Relaxed structures: HfTiSe2Te2

In HfTiSe2Te2, every Ti atom was replaced by V or Sn. Each began in the structure of HfTiSe2Te2, and the atoms and the lattice relaxed within its symmetry.

HfTiSe2Te2 (P3m1), relaxed in r2SCAN+D3(BJ) (VASP):
{"group": "P3m1", "cell": {"a": 3.749, "c": 25.786}, "sites": [["Hf", "1a", 0, 0, 0.2401], ["Hf", "1a", 0, 0, 0.4961], ["Se", "1b", "1/3", "2/3", 0.0617], ["Se", "1b", "1/3", "2/3", 0.3004], ["Se", "1b", "1/3", "2/3", 0.8179], ["Se", "1c", "2/3", "1/3", 0.18], ["Te", "1b", "1/3", "2/3", 0.5675], ["Te", "1c", "2/3", "1/3", 0.4246], ["Te", "1c", "2/3", "1/3", 0.6965], ["Te", "1c", "2/3", "1/3", 0.9404], ["Ti", "1a", 0, 0, 0.0094], ["Ti", "1a", 0, 0, 0.7654]]}

HfTiSe2Te2 (P3m1), relaxed in rev-vdW-DF2 (VASP):
{"group": "P3m1", "cell": {"a": 3.734, "c": 25.603}, "sites": [["Hf", "1a", 0, 0, 0.2406], ["Hf", "1a", 0, 0, 0.4965], ["Se", "1b", "1/3", "2/3", 0.0626], ["Se", "1b", "1/3", "2/3", 0.3026], ["Se", "1b", "1/3", "2/3", 0.8186], ["Se", "1c", "2/3", "1/3", 0.1788], ["Te", "1b", "1/3", "2/3", 0.5695], ["Te", "1c", "2/3", "1/3", 0.4233], ["Te", "1c", "2/3", "1/3", 0.6945], ["Te", "1c", "2/3", "1/3", 0.9387], ["Ti", "1a", 0, 0, 0.0093], ["Ti", "1a", 0, 0, 0.7649]]}

HfVSe2Te2 (P3m1), spin-polarized, unstable to distortion according to a learned potential, relaxed in rev-vdW-DF2 (VASP):
{"group": "P3m1", "cell": {"a": 3.693, "c": 25.232}, "sites": [["Hf", "1a", 0, 0, 0.2385], ["Hf", "1a", 0, 0, 0.4984], ["Se", "1b", "1/3", "2/3", 0.0594], ["Se", "1b", "1/3", "2/3", 0.3021], ["Se", "1b", "1/3", "2/3", 0.82], ["Se", "1c", "2/3", "1/3", 0.1751], ["Te", "1b", "1/3", "2/3", 0.5732], ["Te", "1c", "2/3", "1/3", 0.4235], ["Te", "1c", "2/3", "1/3", 0.6982], ["Te", "1c", "2/3", "1/3", 0.9375], ["V", "1a", 0, 0, 0.007], ["V", "1a", 0, 0, 0.7671]]}

HfSnSe2Te2 (P3m1), relaxed in r2SCAN+D3(BJ) (VASP):
{"group": "P3m1", "cell": {"a": 3.908, "c": 26.028}, "sites": [["Hf", "1a", 0, 0, 0.2446], ["Hf", "1a", 0, 0, 0.4927], ["Se", "1b", "1/3", "2/3", 0.07], ["Se", "1b", "1/3", "2/3", 0.3017], ["Se", "1b", "1/3", "2/3", 0.8189], ["Se", "1c", "2/3", "1/3", 0.1879], ["Sn", "1a", 0, 0, 0.0101], ["Sn", "1a", 0, 0, 0.7588], ["Te", "1b", "1/3", "2/3", 0.5607], ["Te", "1c", "2/3", "1/3", 0.4248], ["Te", "1c", "2/3", "1/3", 0.6893], ["Te", "1c", "2/3", "1/3", 0.9404]]}

HfSnSe2Te2 (P3m1), relaxed in rev-vdW-DF2 (VASP):
{"group": "P3m1", "cell": {"a": 3.89, "c": 25.98}, "sites": [["Hf", "1a", 0, 0, 0.2451], ["Hf", "1a", 0, 0, 0.4922], ["Se", "1b", "1/3", "2/3", 0.0722], ["Se", "1b", "1/3", "2/3", 0.3036], ["Se", "1b", "1/3", "2/3", 0.8214], ["Se", "1c", "2/3", "1/3", 0.187], ["Sn", "1a", 0, 0, 0.0108], ["Sn", "1a", 0, 0, 0.7595], ["Te", "1b", "1/3", "2/3", 0.5617], ["Te", "1c", "2/3", "1/3", 0.423], ["Te", "1c", "2/3", "1/3", 0.6864], ["Te", "1c", "2/3", "1/3", 0.9371]]}

HfSnSe2Te2 (P3m1), held on the lattice of HfTiSe2Te2, relaxed in r2SCAN+D3(BJ) (VASP):
{"group": "P3m1", "cell": {"a": 3.749, "c": 25.786}, "sites": [["Hf", "1a", 0, 0, 0.2448], ["Hf", "1a", 0, 0, 0.492], ["Se", "1b", "1/3", "2/3", 0.0733], ["Se", "1b", "1/3", "2/3", 0.3049], ["Se", "1b", "1/3", "2/3", 0.8212], ["Se", "1c", "2/3", "1/3", 0.1851], ["Sn", "1a", 0, 0, 0.0117], ["Sn", "1a", 0, 0, 0.759], ["Te", "1b", "1/3", "2/3", 0.5631], ["Te", "1c", "2/3", "1/3", 0.4211], ["Te", "1c", "2/3", "1/3", 0.6859], ["Te", "1c", "2/3", "1/3", 0.9378]]}

HfSnSe2Te2 (P3m1), held on the lattice of HfTiSe2Te2, relaxed in rev-vdW-DF2 (VASP):
{"group": "P3m1", "cell": {"a": 3.734, "c": 25.603}, "sites": [["Hf", "1a", 0, 0, 0.2449], ["Hf", "1a", 0, 0, 0.4911], ["Se", "1b", "1/3", "2/3", 0.0757], ["Se", "1b", "1/3", "2/3", 0.3066], ["Se", "1b", "1/3", "2/3", 0.8266], ["Se", "1c", "2/3", "1/3", 0.1835], ["Sn", "1a", 0, 0, 0.0121], ["Sn", "1a", 0, 0, 0.7616], ["Te", "1b", "1/3", "2/3", 0.5639], ["Te", "1c", "2/3", "1/3", 0.4187], ["Te", "1c", "2/3", "1/3", 0.6826], ["Te", "1c", "2/3", "1/3", 0.9327]]}
